Computed properties of Sc4Fe4Si3Ge (Pm)

This crystal was modelled from ScMnSi (Pnma) by replacing 25% of the Si by Ge in an ordered pattern, then replacing Mn by Fe.

Structure relaxed by r2SCAN in our DFT code. Also run on that structure: the hybrid HSE06 (our DFT code). Relaxed separately: PBEsol (our DFT code).

Computing times, on virtual CPUs of a shared Intel Xeon server
Method | k-points | One run
r2SCAN (our DFT code) | 5×8×4 | 5.1 min on 1 CPU
r2SCAN (VASP) | 5×8×4 | not given
PBEsol (our DFT code) | 5×8×4 | 2.2 min on 2 CPUs
r2SCAN+rVV10 (our DFT code) | 5×8×4 | 3.5 min on 1 CPU
HSE06 (our DFT code) | 5×8×4 | 3.6 min on 6 CPUs
HSEsol (our DFT code) | 5×8×4 | 3.5 min on 6 CPUs
PBEsol+DMFT (w2dynamics) | 8×6×6 | not given
One run is the wall time to compute the 12-atom cell from scratch, at fixed geometry with those k-points, plus any analysis of its bands, orbitals and charges, which differs between methods. DMFT's k-points and times are for primitive cells, which can have fewer atoms, and one run covers its bands and all the iterations of its loop.

The cell's proportions changed by 27% as it relaxed. The properties listed below are for a state with no moment on Fe. HSE06 tends to make a metal's bands too wide and its moments too large, so a GGA is often nearer to measurement. The density of states is a broadened average over interpolated bands, and can be 20% or more from the value at the Fermi level itself. A review of the runs doubts the density of states, formation energy and volume per atom from r2SCAN (our DFT code), r2SCAN+rVV10 (our DFT code), HSE06 (our DFT code) and HSEsol (our DFT code), as a missing or small moment may come from starting with too little spin, or none.

Property | r2SCAN | HSE06 | PBEsol
Formation energy (eV/atom) | −0.498 | n/a | −0.726
Volume per atom (Å³) | 14.67 | n/a | 14.40
Density of states within 0.4 eV of E_F (states/eV per atom) | 0.97 | 0.61 | 1.01

It has no band gap in r2SCAN. It has none in HSE06 or HSEsol either. Dynamical mean-field theory (PBEsol+DMFT in w2dynamics; U = 6.6 eV and J = 0.82 eV on Fe d) describes the paramagnet at 600 K. Such results depend on U and J. The paramagnet is a Fermi liquid. It has a mass enhancement of 1.4 and no large unscreened d moment.

At 0 K, the machine-learned potential PET-OMat-S finds no imaginary vibration in a supercell of 24 atoms.

data_Sc4Fe4Si3Ge
_symmetry_space_group_name_H-M 'Pm'
_symmetry_Int_Tables_number 6
_cell_length_a 6.547
_cell_length_b 4.043
_cell_length_c 6.651
_cell_angle_alpha 90
_cell_angle_beta 90.59
_cell_angle_gamma 90
loop_
_atom_site_label
_atom_site_fract_x
_atom_site_fract_y
_atom_site_fract_z
Ge1 0.7953 0.5 0.6093
Si1 0.2012 0 0.3913
Si2 0.7014 0 0.1072
Si3 0.2984 0.5 0.8938
Sc1 0.4837 0.5 0.3047
Sc2 0.5086 0 0.6949
Sc3 0.0172 0 0.8071
Sc4 0.9869 0.5 0.192
Fe1 0.6483 0.5 0.945
Fe2 0.3493 0 0.0613
Fe3 0.8522 0 0.4318
Fe4 0.1576 0.5 0.5615